Br4I3Cl (Imm2)

This crystal was derived from BrCl (Cmc21) by replacing 75% of the Cl by I in an ordered pattern.

How was it computed?
We optimised the atoms and lattice with plane-wave rVV10 in VASP, keeping the symmetry. For comparison we relaxed it with the hybrid HSE06+D3(BJ) (our DFT code).

Computing times, on virtual CPUs of a shared AMD EPYC server
Method | k-points | One run
rVV10 (VASP) | 6×6×6 | not given
r2SCAN+D3(BJ) (our DFT code) | 6×6×6 | 64 s on 1 CPU
HSE06+D3(BJ) (our DFT code) | 4×4×4 | 93 s on 2 CPUs
One run is the wall time to compute the 8-atom cell from scratch, at fixed geometry with those k-points, plus any analysis of its bands, orbitals and charges, which differs between methods. Semilocal runs correct the energies, forces and stresses of HSE06+D3(BJ) (our DFT code) for a coarse k-mesh, and a single run's time leaves them out.

Spin-orbit coupling is left out of the properties listed below, though the crystal holds I. The formation energy's elemental references include the Br2 molecule and the I2 molecule. HSE06+D3(BJ) (our DFT code): In tests on layered crystals, this functional made a layer's own lattice about 1% too small, and put the layers about 3% too close. The HSE06+D3(BJ) k-mesh is coarse, which can put its gap about 0.05 eV off. The geometry comes from the rVV10 functional, which tends to make lattice constants too large, by up to about 3%.

Where are the atoms?
The crystal is orthorhombic (Imm2). Its primitive cell in extended XYZ format, in Å:
8
Lattice="0 4.5952 0 0 0 -6.95 -8.685 2.2976 3.475" pbc="T T T"
I -2.027 3.964 -3.475
I -2.29 1.666 0
I -6.501 5.145 -3.475
Cl -6.501 3.063 0
Br -8.58 4.633 0
Br -0.023 4.532 0
Br -4.293 2.234 -3.475
Br -4.422 4.633 0

What is known of its stability?
At 0 K, rVV10 finds no imaginary vibration at the zone centre, though HSE06+D3(BJ) finds it unstable, with imaginary vibration at the zone centre (down to 81i cm⁻¹). Its rVV10 energy of mixing from BrCl and BrI in the Cmcm structure is −10 meV/atom.

What does the calculation predict?
Band gap (eV): rVV10 gives 0.97, HSE06+D3(BJ) gives 2.08
Formation energy (eV/atom): rVV10 gives −0.450, HSE06+D3(BJ) gives −0.344
Volume per atom (Å³): rVV10 gives 34.67, HSE06+D3(BJ) gives 33.98
Bulk modulus (GPa): rVV10 gives 14

In rVV10 the gap is indirect; the valence edge is mainly I p and Br p; the conduction edge is mainly Br p and I p. The machine-learned potential PET-OMAD-S+D3(BJ) disagrees on the volume per atom, giving 30.85 Å³. LDA in our DFT code disagrees on the volume per atom, giving 30.91 Å³.